Crystal record: BaHfPCl (R3m)

The starting structure is that of LaSe (Fm-3m), with Se replaced by equal parts of P and Cl and La replaced by equal parts of Ba and Hf in one ordered arrangement.

How was it computed?
We optimised the atoms and lattice with plane-wave PBEsol in VASP, keeping the symmetry. For comparison we relaxed it with the machine-learned potential PET-OMat-S.

Computing times, on virtual CPUs of a shared server
Method | k-points | One run
PBEsol (VASP) | 10×10×10 | 1.7 min on 1 CPU
r2SCAN+rVV10 (VASP) | 10×10×10 | 5.5 min on 1 CPU
PET-OMat-S | n/a | under 1 s on 1 CPU
One run is the wall time to compute the 4-atom cell from scratch, at fixed geometry with those k-points, plus any analysis of its bands, orbitals and charges, which differs between methods.

The density of states is a broadened average over interpolated bands, and can be 20% or more from the value at the Fermi level itself. The formation energy's elemental references include orthorhombic P. The Fermi velocity is from interpolated bands, which at times puts it 10 to 20% too low.

Where are the atoms?
The crystal is trigonal (R3m). Its primitive cell in JSON:
{"lattice_angstrom": [[1.9743, 3.4197, 0.0], [-1.9743, 3.4197, 0.0], [0.0, -2.2798, 7.1239]], "species": ["P", "Cl", "Ba", "Hf"], "fractional": [[0.2693, 0.2693, 0.8079], [0.7332, 0.7332, 0.1997], [0.51, 0.51, 0.5299], [0.9875, 0.9875, 0.9625]]}

What does the calculation predict?
Formation energy (eV/atom): PBEsol gives −1.213, PET-OMat-S gives −1.208
Volume per atom (Å³): PBEsol gives 24.05, PET-OMat-S gives 25.43
Bulk modulus (GPa): PET-OMat-S gives 41
Density of states at E_F (states/eV per atom): PBEsol gives 0.34
Mean Fermi velocity (10⁵ m/s): PBEsol gives 3.1

It has no band gap in PBEsol, and the states at the Fermi level are mainly Hf d.

What is known of its stability?
At 0 K, PET-OMat-S finds it unstable, with imaginary vibration in a supercell of 16 atoms (down to 37i cm⁻¹).